Relaxed structures: NaSr2CsCl6

In NaSr2CsCl6, every Sr atom was replaced by Ca or Ba. Each began in the structure of NaSr2CsCl6, and the atoms and the lattice relaxed within its symmetry.

NaSr2CsCl6 (R3), relaxed in BLYP (SIESTA):
{"group": "R3", "cell": {"a": 7.774, "c": 20.291}, "sites": [["Cl", "9b", 0.0075, 0.3604, 0.0573], ["Cl", "9b", 0.0215, 0.5785, 0.5633], ["Cs", "3a", 0, 0, 0.5363], ["Na", "3a", 0, 0, 0.9976], ["Sr", "3a", 0, 0, 0.3081], ["Sr", "3a", 0, 0, 0.7964]]}

NaCa2CsCl6 (R3), relaxed in PBEsol (our DFT code):
{"group": "R3", "cell": {"a": 7.299, "c": 18.721}, "sites": [["Ca", "3a", 0, 0, 0.308], ["Ca", "3a", 0, 0, 0.7985], ["Cl", "9b", 0.0008, 0.3814, 0.0548], ["Cl", "9b", 0.0124, 0.5521, 0.5598], ["Cs", "3a", 0, 0, 0.5479], ["Na", "3a", 0, 0, 0.0023]]}

NaCa2CsCl6 (R3), relaxed in BLYP (SIESTA):
{"group": "R3", "cell": {"a": 7.536, "c": 19.349}, "sites": [["Ca", "3a", 0, 0, 0.2016], ["Ca", "3a", 0, 0, 0.6924], ["Cl", "9b", 0.0485, 0.334, 0.2785], ["Cl", "9b", 0.1257, 0.7796, 0.7731], ["Cs", "3a", 0, 0, 0.4521], ["Na", "3a", 0, 0, 0.9988]]}

NaBa2CsCl6 (R3), relaxed in PBEsol (our DFT code):
{"group": "R3", "cell": {"a": 7.791, "c": 20.344}, "sites": [["Ba", "3a", 0, 0, 0.2069], ["Ba", "3a", 0, 0, 0.6954], ["Cl", "9b", 0.0086, 0.3188, 0.6055], ["Cl", "9b", 0.0926, 0.7204, 0.7662], ["Cs", "3a", 0, 0, 0.4791], ["Na", "3a", 0, 0, 0.0029]]}

NaBa2CsCl6 (R3), relaxed in BLYP (SIESTA):
{"group": "R3", "cell": {"a": 8.035, "c": 21.034}, "sites": [["Ba", "3a", 0, 0, 0.3051], ["Ba", "3a", 0, 0, 0.7932], ["Cl", "9b", 0.0198, 0.3453, 0.0602], ["Cl", "9b", 0.0367, 0.6126, 0.567], ["Cs", "3a", 0, 0, 0.5239], ["Na", "3a", 0, 0, 0.9967]]}

NaCa2CsCl6 (R3), held on the lattice of NaSr2CsCl6, relaxed in r2SCAN (our DFT code):
{"group": "R3", "cell": {"a": 7.597, "c": 19.864}, "sites": [["Ca", "3a", 0, 0, 0.2002], ["Ca", "3a", 0, 0, 0.6914], ["Cl", "9b", 0.0003, 0.407, 0.9449], ["Cl", "9b", 0.137, 0.7888, 0.771], ["Cs", "3a", 0, 0, 0.4532], ["Na", "3a", 0, 0, 0.0069]]}

NaCa2CsCl6 (R3), held on the lattice of NaSr2CsCl6, relaxed in PBEsol (our DFT code):
{"group": "R3", "cell": {"a": 7.531, "c": 19.647}, "sites": [["Ca", "3a", 0, 0, 0.2], ["Ca", "3a", 0, 0, 0.6916], ["Cl", "9b", 0.0746, 0.3346, 0.2776], ["Cl", "9b", 0.1343, 0.7857, 0.7709], ["Cs", "3a", 0, 0, 0.457], ["Na", "3a", 0, 0, 0.0055]]}

NaCa2CsCl6 (R3), held on the lattice of NaSr2CsCl6, relaxed in BLYP (SIESTA):
{"group": "R3", "cell": {"a": 7.775, "c": 20.29}, "sites": [["Ca", "3a", 0, 0, 0.2012], ["Ca", "3a", 0, 0, 0.6913], ["Cl", "9b", 0.0733, 0.3341, 0.2774], ["Cl", "9b", 0.1323, 0.7841, 0.7705], ["Cs", "3a", 0, 0, 0.4551], ["Na", "3a", 0, 0, 0.0082]]}
